TaW2Nb2 (I4/mmm)

This crystal was modelled from TaW2Mo2 (I4/mmm; itself made from Mo by substitution) by replacing Mo by Nb.

Structure relaxed by PBE in the program Quantum ESPRESSO. Relaxed separately: the machine-learned potential MACE-MPA-0 and LDA (VASP).

Computing times, on virtual CPUs of a shared server
Method | k-points | One run
PBE (Quantum ESPRESSO) | 11×11×11 | 2.4 min on 8 CPUs
LDA (VASP) | 11×11×11 | not given
r2SCAN (VASP) | 11×11×11 | not given
MACE-MPA-0 | n/a | under 1 s on 1 CPU
One run is the wall time to compute the 5-atom cell from scratch, at fixed geometry with those k-points, plus any analysis of its bands, orbitals and charges, which differs between methods.

The density of states is a broadened average over interpolated bands, and can be 20% or more from the value at the Fermi level itself.

{"space_group": "I4/mmm (No. 139)", "abc_angstrom": [3.25, 3.25, 16.305], "angles": [90, 90, 90], "sites": [["Nb", "4e", 0, 0, 0.197], ["Ta", "2a", 0, 0, 0], ["W", "4e", 0, 0, 0.3999]]}

At 0 K, MACE-MPA-0 finds no imaginary vibration in a supercell of 80 atoms.

Property | PBE | MACE-MPA-0 | LDA
Formation energy (eV/atom) | −0.061 | −0.078 | −0.063
Volume per atom (Å³) | 17.22 | 17.32 | 16.46
Bulk modulus (GPa) | n/a | 252 | n/a
Density of states at E_F (states/eV per atom) | 0.85 | n/a | 0.74

It has no band gap in PBE, and the states at the Fermi level are mainly W d and Nb d.